Relaxed structures: BaIrNiAs2

Films of BaIrNiAs2 with (100) faces were cut to different thicknesses. Each has the bulk's composition, and bare surfaces. The in-plane lattice was held at the bulk's, and all atoms relaxed.

The (100) surface of BaIrNiAs2 (I-4m2), 4.0 Å film, relaxed in r2SCAN:
10
Lattice="4.0532 0 0 0 12.7406 0 0 0 14.9904" pbc="T T F"
As 2.027 3.342 5.617
As 2.027 9.512 6.026
Ni 0 3.595 6.615
Ir 0 9.038 7.097
Ba 2.027 6.365 7.382
Ba 0 12.735 7.609
Ir 2.027 2.668 7.894
Ni 2.027 9.965 8.375
As 0 3.142 8.965
As 0 9.712 9.373

The (100) surface of BaIrNiAs2 (I-4m2), 4.0 Å film, relaxed in PBEsol:
10
Lattice="3.9811 0 0 0 12.6817 0 0 0 14.9904" pbc="T T F"
As 1.991 3.369 5.624
As 1.991 9.444 5.99
Ni 0 3.632 6.661
Ir 0 8.936 7.109
Ba 1.991 6.324 7.367
Ba 0 12.665 7.623
Ir 1.991 2.595 7.881
Ni 1.991 9.973 8.329
As 0 3.103 9.001
As 0 9.71 9.367

The (100) surface of BaIrNiAs2 (I-4m2), 4.0 Å film, relaxed in r2SCAN+rVV10:
10
Lattice="4.0198 0 0 0 12.7177 0 0 0 14.9904" pbc="T T F"
As 2.01 3.338 5.596
As 2.01 9.509 6.034
Ni 0 3.597 6.605
Ir 0 9.01 7.118
Ba 2.01 6.34 7.394
Ba 0 12.699 7.596
Ir 2.01 2.651 7.873
Ni 2.01 9.956 8.386
As 0 3.15 8.957
As 0 9.697 9.394

The (100) surface of BaIrNiAs2 (I-4m2), 6.0 Å film, relaxed in r2SCAN:
15
Lattice="4.0532 0 0 0 12.7406 0 0 0 16.9808" pbc="T T F"
Ba 2.027 6.742 6.201
As 2.027 10.435 6.231
As 2.027 2.133 6.463
Ir 0 9.368 6.623
Ni 0 3.133 6.842
Ba 0 0.006 8.49
Ir 2.027 3.431 8.49
As 0 4.754 8.49
As 0 7.984 8.49
Ni 2.027 9.389 8.49
Ni 0 3.133 10.139
Ir 0 9.368 10.358
As 2.027 2.133 10.518
Ba 2.027 6.742 10.78
As 2.027 10.435 10.75

The (100) surface of BaIrNiAs2 (I-4m2), 6.0 Å film, relaxed in PBEsol:
15
Lattice="3.9811 0 0 0 12.6817 0 0 0 16.9808" pbc="T T F"
Ba 1.991 6.739 6.199
As 1.991 10.435 6.265
As 1.991 2.07 6.497
Ir 0 9.306 6.637
Ni 0 3.122 6.848
Ba 0 0.019 8.49
Ir 1.991 3.419 8.49
As 0 4.772 8.49
As 0 7.89 8.49
Ni 1.991 9.329 8.49
Ni 0 3.122 10.133
Ir 0 9.306 10.344
As 1.991 2.07 10.484
As 1.991 10.435 10.716
Ba 1.991 6.739 10.782

The (100) surface of BaIrNiAs2 (I-4m2), 6.0 Å film, relaxed in r2SCAN+rVV10:
15
Lattice="4.0198 0 0 0 12.7177 0 0 0 16.9808" pbc="T T F"
Ba 2.01 6.705 6.209
As 2.01 10.442 6.247
As 2.01 2.124 6.462
Ir 0 9.348 6.629
Ni 0 3.142 6.836
Ir 2.01 3.42 8.49
As 0 4.756 8.49
As 0 7.958 8.49
Ni 2.01 9.372 8.49
Ba 0 12.715 8.49
Ni 0 3.142 10.145
Ir 0 9.348 10.351
As 2.01 2.124 10.519
As 2.01 10.442 10.733
Ba 2.01 6.705 10.771

The (100) surface of BaIrNiAs2 (I-4m2), 8.0 Å film, relaxed in r2SCAN:
20
Lattice="4.0532 0 0 0 12.7406 0 0 0 18.9712" pbc="T T F"
As 2.027 2.589 5.868
Ni 0 3.432 6.534
Ba 2.027 6.631 6.515
As 2.027 10.159 6.557
Ir 0 9.157 7.124
Ba 0 0.147 7.399
Ir 2.027 3.345 8.189
As 0 4.64 8.511
Ni 2.027 9.292 8.921
As 0 7.94 9.155
As 2.027 1.57 9.816
Ni 0 2.922 10.05
As 2.027 11.01 10.461
Ir 0 9.715 10.782
Ba 2.027 6.518 11.572
Ir 2.027 2.787 11.847
As 0 3.789 12.414
Ni 2.027 9.802 12.437
Ba 0 0.261 12.456
As 0 8.959 13.103

The (100) surface of BaIrNiAs2 (I-4m2), 8.0 Å film, relaxed in PBEsol:
20
Lattice="3.9811 0 0 0 12.6817 0 0 0 18.9712" pbc="T T F"
As 1.991 2.589 5.918
Ba 1.991 6.587 6.541
Ni 0 3.478 6.579
As 1.991 10.137 6.592
Ir 0 9.072 7.155
Ba 0 0.165 7.397
Ir 1.991 3.337 8.236
As 0 4.666 8.579
Ni 1.991 9.204 8.93
As 0 7.832 9.183
As 1.991 1.492 9.788
Ni 0 2.863 10.041
As 1.991 11.007 10.392
Ir 0 9.678 10.735
Ba 1.991 6.506 11.574
Ir 1.991 2.731 11.816
Ba 0 0.246 12.43
As 0 3.797 12.379
Ni 1.991 9.819 12.392
As 0 8.93 13.053

The (100) surface of BaIrNiAs2 (I-4m2), 8.0 Å film, relaxed in r2SCAN+rVV10:
20
Lattice="4.0198 0 0 0 12.7177 0 0 0 18.9712" pbc="T T F"
As 2.01 2.591 5.974
Ba 2.01 6.569 6.489
As 2.01 10.135 6.47
Ni 0 3.458 6.635
Ir 0 9.118 7.051
Ba 0 0.104 7.495
Ir 2.01 3.363 8.289
As 0 4.675 8.613
Ni 2.01 9.291 8.84
As 0 7.926 9.091
As 2.01 1.567 9.88
Ni 0 2.932 10.132
As 2.01 11.034 10.358
Ir 0 9.721 10.683
Ba 2.01 6.463 11.476
Ir 2.01 2.759 11.92
Ni 2.01 9.817 12.336
Ba 0 0.21 12.482
As 0 3.776 12.502
As 0 8.95 12.997

The (100) surface of BaIrNiAs2 (I-4m2), 10.0 Å film, relaxed in r2SCAN:
25
Lattice="4.0532 0 0 0 12.7406 0 0 0 20.9616" pbc="T T F"
As 2.027 10.315 6.062
As 2.027 2.093 6.316
Ba 2.027 6.724 6.378
Ir 0 9.39 6.677
Ni 0 3.005 6.82
Ba 0 12.687 8.024
Ir 2.027 3.228 8.486
As 0 4.597 8.461
Ni 2.027 9.576 8.557
As 0 8.2 8.671
As 2.027 1.919 10.481
Ni 0 3.267 10.481
Ba 2.027 6.345 10.481
Ir 0 9.774 10.481
As 2.027 11.066 10.481
As 0 8.2 12.291
Ni 2.027 9.576 12.405
Ir 2.027 3.228 12.475
As 0 4.597 12.501
Ba 0 12.687 12.938
Ni 0 3.005 14.142
Ir 0 9.39 14.284
As 2.027 2.093 14.646
Ba 2.027 6.724 14.584
As 2.027 10.315 14.9

The (100) surface of BaIrNiAs2 (I-4m2), 10.0 Å film, relaxed in PBEsol:
25
Lattice="3.9811 0 0 0 12.6817 0 0 0 20.9616" pbc="T T F"
As 1.991 10.345 6.133
As 1.991 2.016 6.375
Ba 1.991 6.747 6.398
Ir 0 9.335 6.73
Ni 0 2.978 6.865
Ba 0 12.631 8.075
Ir 1.991 3.206 8.523
As 0 4.609 8.477
Ni 1.991 9.526 8.588
As 0 8.116 8.714
As 1.991 1.844 10.481
Ni 0 3.259 10.481
Ba 1.991 6.294 10.481
Ir 0 9.729 10.481
As 1.991 11.061 10.481
As 0 8.116 12.248
Ir 1.991 3.206 12.438
Ni 1.991 9.526 12.374
As 0 4.609 12.485
Ba 0 12.631 12.886
Ni 0 2.978 14.097
Ir 0 9.335 14.232
As 1.991 2.016 14.587
Ba 1.991 6.747 14.564
As 1.991 10.345 14.829

The (100) surface of BaIrNiAs2 (I-4m2), 10.0 Å film, relaxed in r2SCAN+rVV10:
25
Lattice="4.0198 0 0 0 12.7177 0 0 0 20.9616" pbc="T T F"
As 2.01 10.324 6.081
As 2.01 2.09 6.327
Ba 2.01 6.694 6.392
Ir 0 9.377 6.699
Ni 0 3.014 6.834
Ba 0 12.67 8.054
Ir 2.01 3.214 8.506
As 0 4.599 8.475
Ni 2.01 9.557 8.577
As 0 8.171 8.68
As 2.01 1.878 10.481
Ni 0 3.249 10.481
Ba 2.01 6.327 10.481
Ir 0 9.75 10.481
As 2.01 11.066 10.481
As 0 8.171 12.281
Ni 2.01 9.557 12.384
Ir 2.01 3.214 12.455
As 0 4.599 12.487
Ba 0 12.67 12.908
Ni 0 3.014 14.128
Ir 0 9.377 14.262
As 2.01 2.09 14.634
Ba 2.01 6.694 14.57
As 2.01 10.324 14.881
